Crystal record: Hf3ZrNb2N6 (P3m1)

The starting structure is that of NbN (Fm-3m), with 1/2 of the Nb replaced by Hf and 1/6 of the Nb replaced by Zr in one ordered arrangement.

Method
Structure relaxed by PBE in the program Quantum ESPRESSO. Relaxed separately: the machine-learned potential PET-MAD-S 1.6.

Computing times, on virtual CPUs of a shared server
Method | k-points | One run
PBE (Quantum ESPRESSO) | 11×11×2 | 4.1 min on 8 CPUs
rSCAN (VASP) | 11×11×2 | not given
PET-MAD-S 1.6 | n/a | under 1 s on 1 CPU
One run is the wall time to compute the 12-atom cell from scratch, at fixed geometry with those k-points, plus any analysis of its bands, orbitals and charges, which differs between methods.

The density of states is a broadened average over interpolated bands, and can be 20% or more from the value at the Fermi level itself.

Structure
The crystal is trigonal (P3m1). Its primitive cell in extended XYZ format, in Å:
12
Lattice="-3.1955 0 0 1.5977 -2.7674 0 0 0 15.5705" pbc="T T T"
N 0 0 0.05
N -1.598 -0.922 2.6
N 0 -1.845 5.207
N 0 0 7.78
N -1.598 -0.922 10.363
N 0 -1.845 12.922
Zr -1.598 -0.922 14.227
Nb 0 0 3.906
Nb 0 0 11.67
Hf 0 -1.845 1.35
Hf -1.598 -0.922 6.437
Hf 0 -1.845 9.126

Properties
Property | PBE | PET-MAD-S 1.6
Formation energy (eV/atom) | −1.502 | −1.688
Volume per atom (Å³) | 11.47 | 11.48
Bulk modulus (GPa) | n/a | 225
Density of states within 0.4 eV of E_F (states/eV per atom) | 0.34 | n/a

It has no band gap in PBE, and the states at the Fermi level are mainly Nb d and Hf d.

Stability
At 0 K, PET-MAD-S 1.6 finds it unstable, with imaginary vibration in a supercell of 48 atoms (down to 173i cm⁻¹).